Relaxed structures: HfPtSe4

Biaxial strain was applied to HfPtSe4 in the (100) plane. Positive strain is tensile. Indices refer to the conventional cell of the ordered crystal (C2/m). The atoms and the rest of the lattice relaxed, so that the only stress is the imposed one.

HfPtSe4 (C2/m), unstable to distortion according to a learned potential, relaxed in LDA (SIESTA):
{"group": "C2/m", "cell": {"a": 13.104, "b": 3.693, "c": 6.088, "beta": 114.89}, "sites": [["Hf", "2a", 0, 0, 0], ["Pt", "2d", 0, 0.5, 0.5], ["Se", "4i", 0.1287, 0, 0.4723], ["Se", "4i", 0.1331, 0.5, 0.9527]]}

HfPtSe4 (C2/m), -0.8% biaxial strain in the (100) plane, relaxed in r2SCAN+D3(BJ) (VASP):
{"group": "C2/m", "cell": {"a": 13.527, "b": 3.69, "c": 6.152, "beta": 113.65}, "sites": [["Hf", "2a", 0, 0, 0], ["Pt", "2d", 0, 0.5, 0.5], ["Se", "4i", 0.1211, 0, 0.4636], ["Se", "4i", 0.1268, 0.5, 0.9394]]}

HfPtSe4 (C2/m), -0.8% biaxial strain in the (100) plane, relaxed in rev-vdW-DF2 (VASP):
{"group": "C2/m", "cell": {"a": 13.416, "b": 3.703, "c": 6.11, "beta": 112.85}, "sites": [["Hf", "2a", 0, 0, 0], ["Pt", "2d", 0, 0.5, 0.5], ["Se", "4i", 0.1243, 0, 0.4637], ["Se", "4i", 0.1297, 0.5, 0.9408]]}

HfPtSe4 (C2/m), -0.8% biaxial strain in the (100) plane, relaxed in LDA (SIESTA):
{"group": "C2/m", "cell": {"a": 13.161, "b": 3.663, "c": 6.038, "beta": 114.37}, "sites": [["Hf", "2a", 0, 0, 0], ["Pt", "2d", 0, 0.5, 0.5], ["Se", "4i", 0.129, 0, 0.4717], ["Se", "4i", 0.1333, 0.5, 0.9525]]}

HfPtSe4 (C2/m), -1.6% biaxial strain in the (100) plane, relaxed in r2SCAN+D3(BJ) (VASP):
{"group": "C2/m", "cell": {"a": 13.556, "b": 3.661, "c": 6.102, "beta": 113.14}, "sites": [["Hf", "2a", 0, 0, 0], ["Pt", "2d", 0, 0.5, 0.5], ["Se", "4i", 0.1216, 0, 0.4629], ["Se", "4i", 0.1272, 0.5, 0.9392]]}

HfPtSe4 (C2/m), -1.6% biaxial strain in the (100) plane, relaxed in rev-vdW-DF2 (VASP):
{"group": "C2/m", "cell": {"a": 13.445, "b": 3.673, "c": 6.061, "beta": 112.24}, "sites": [["Hf", "2a", 0, 0, 0], ["Pt", "2d", 0, 0.5, 0.5], ["Se", "4i", 0.1248, 0, 0.4624], ["Se", "4i", 0.13, 0.5, 0.9399]]}

HfPtSe4 (C2/m), -1.6% biaxial strain in the (100) plane, relaxed in LDA (SIESTA):
{"group": "C2/m", "cell": {"a": 13.218, "b": 3.634, "c": 5.989, "beta": 113.94}, "sites": [["Hf", "2a", 0, 0, 0], ["Pt", "2d", 0, 0.5, 0.5], ["Se", "4i", 0.1295, 0, 0.4716], ["Se", "4i", 0.1336, 0.5, 0.9527]]}

HfPtSe4 (C2/m), -2.4% biaxial strain in the (100) plane, relaxed in r2SCAN+D3(BJ) (VASP):
{"group": "C2/m", "cell": {"a": 13.6, "b": 3.631, "c": 6.048, "beta": 112.77}, "sites": [["Hf", "2a", 0, 0, 0], ["Pt", "2d", 0, 0.5, 0.5], ["Se", "4i", 0.1222, 0, 0.463], ["Se", "4i", 0.1277, 0.5, 0.9399]]}

HfPtSe4 (C2/m), -2.4% biaxial strain in the (100) plane, relaxed in rev-vdW-DF2 (VASP):
{"group": "C2/m", "cell": {"a": 13.556, "b": 3.643, "c": 6.007, "beta": 112.67}, "sites": [["Hf", "2a", 0, 0, 0], ["Pt", "2d", 0, 0.5, 0.5], ["Se", "4i", 0.1256, 0, 0.4667], ["Se", "4i", 0.1307, 0.5, 0.9451]]}

HfPtSe4 (C2/m), -2.4% biaxial strain in the (100) plane, relaxed in LDA (SIESTA):
{"group": "C2/m", "cell": {"a": 13.264, "b": 3.604, "c": 5.937, "beta": 113.42}, "sites": [["Hf", "2a", 0, 0, 0], ["Pt", "2d", 0, 0.5, 0.5], ["Se", "4i", 0.1301, 0, 0.4711], ["Se", "4i", 0.1339, 0.5, 0.9525]]}

HfPtSe4 (C2/m), -2.4% biaxial strain in the (100) plane, other dimensions held, relaxed in r2SCAN+D3(BJ) (VASP):
{"group": "C2/m", "cell": {"a": 13.425, "b": 3.631, "c": 6.052, "beta": 113.47}, "sites": [["Hf", "2a", 0, 0, 0], ["Pt", "2d", 0, 0.5, 0.5], ["Se", "4i", 0.1243, 0, 0.4664], ["Se", "4i", 0.1295, 0.5, 0.9432]]}

HfPtSe4 (C2/m), -2.4% biaxial strain in the (100) plane, other dimensions held, relaxed in rev-vdW-DF2 (VASP):
{"group": "C2/m", "cell": {"a": 13.331, "b": 3.643, "c": 6.011, "beta": 112.92}, "sites": [["Hf", "2a", 0, 0, 0], ["Pt", "2d", 0, 0.5, 0.5], ["Se", "4i", 0.1279, 0, 0.4678], ["Se", "4i", 0.1325, 0.5, 0.946]]}

HfPtSe4 (C2/m), -2.4% biaxial strain in the (100) plane, other dimensions held, relaxed in LDA (SIESTA):
{"group": "C2/m", "cell": {"a": 13.055, "b": 3.604, "c": 5.941, "beta": 114.4}, "sites": [["Hf", "2a", 0, 0, 0], ["Pt", "2d", 0, 0.5, 0.5], ["Se", "4i", 0.133, 0, 0.4758], ["Se", "4i", 0.1363, 0.5, 0.9575]]}
